Orthorhombic In2GaAl4As7 from first principles

This crystal was built from In2GaAl4P7 (Imm2; itself made from AlP by substitution) by replacing P by As.

How was it computed?
VASP relaxed the cell in PBE, with PBE PAW potentials (Al, Ga_d, As, In_d), a 520 eV cutoff, Gaussian smearing of 0.02 eV. A copy was also relaxed with the machine-learned potential PET-OMAD-S.

Computing times, on virtual CPUs of a shared server
Method | k-points | One run
PBE (VASP) | 6×6×6 | 2.3 min on 8 CPUs
PET-OMAD-S | n/a | under 1 s on 1 CPU
One run is the wall time to compute the 14-atom cell from scratch, at fixed geometry with those k-points, plus any analysis of its bands, orbitals and charges, which differs between methods.

Where are the atoms?
The crystal is orthorhombic (Imm2). Its primitive cell in POSCAR format:
In2GaAl4As7
1.0
0 -4.1416 0
0 0 5.8628
-14.5007 2.0708 2.9314
Al As Ga In
4 7 1 2
Direct
0.646 0.3545 0.2919
0.2168 0.7864 0.4337
0.7832 0.22 0.5663
0.354 0.6464 0.7081
0.573 0.6486 0.1459
0.1493 0.1133 0.2985
0.7143 0.5455 0.4286
0.2857 0.9741 0.5714
0.8507 0.4119 0.7015
0.427 0.7945 0.8541
0 0.2606 0
0.5 0.4964 0
0.0745 0.9244 0.149
0.9255 0.0734 0.851

Al has 4 As at 2.48 to 2.52 Å; In has 4 As at 2.63 to 2.66 Å; Ga has 4 As at 2.49 Å.

What does the calculation predict?
Property | PBE | PET-OMAD-S
Band gap (eV) | 0.54 | n/a
Formation energy (eV/atom) | −0.384 | −0.337
Volume per atom (Å³) | 25.15 | 24.27
Bulk modulus (GPa) | n/a | 62
Harmonic-mean electron mass (m_e) | 0.054 | n/a
Harmonic-mean hole mass (m_e) | 0.30 | n/a

In PBE the gap is nearly direct; the valence edge is mainly As p. The tight-binding model GFN1-xTB has no result, as it failed a test of convergence.

What is known of its stability?
At 0 K, PET-OMAD-S finds no imaginary vibration in a supercell of 56 atoms.